Crystal record: CoMo2Si2 (C2/m)

CoMo2Si2 was derived from CoTi2Si2 (C2/m) by replacing Ti by Mo.

Structure relaxed by r2SCAN in the program VASP. Also run on that structure: LDA (GPAW). Relaxed separately: PBEsol (VASP) and the machine-learned potential PET-OMat-S.

Computing times, on virtual CPUs of a shared Intel Xeon server
Method | k-points | One run
r2SCAN (VASP) | 9×9×4 | not given
r2SCAN (GPAW) | 9×9×4 | 6.6 min on 8 CPUs
PBEsol (VASP) | 9×9×4 | not given
LDA (GPAW) | 9×9×4 | 2.9 min on 6 CPUs
TM (VASP) | 9×9×4 | not given
r2SCAN+rVV10 (VASP) | 9×9×4 | not given
PET-OMat-S | n/a | under 1 s on 1 CPU
One run is the wall time to compute the 10-atom cell from scratch, at fixed geometry with those k-points, plus any analysis of its bands, orbitals and charges, which differs between methods.

The properties listed below are for a state with no moment on Co. The density of states is a broadened average over interpolated bands, and can be 20% or more from the value at the Fermi level itself.

Property | r2SCAN | PBEsol | PET-OMat-S | LDA
Formation energy (eV/atom) | −0.303 | −0.410 | −0.349 | n/a
Volume per atom (Å³) | 13.16 | 13.04 | 13.38 | n/a
Bulk modulus (GPa) | n/a | n/a | 220 | n/a
Density of states at E_F (states/eV per atom) | 0.63 | 0.72 | n/a | 0.70

It has no band gap in r2SCAN, and the states at the Fermi level are mainly Mo d and Co d.

At 0 K, PET-OMat-S finds no imaginary vibration in a supercell of 80 atoms.

data_CoMo2Si2
_symmetry_space_group_name_H-M 'C2/m'
_symmetry_Int_Tables_number 12
_cell_length_a 9.692
_cell_length_b 3.518
_cell_length_c 8.915
_cell_angle_alpha 90
_cell_angle_beta 120.05
_cell_angle_gamma 90
loop_
_atom_site_label
_atom_site_fract_x
_atom_site_fract_y
_atom_site_fract_z
Si1 0.6414 0 0.0694
Si2 0.5182 0 0.3795
Mo1 0.0244 0 0.1816
Mo2 0.19 0 0.5948
Co1 0.286 0 0.1325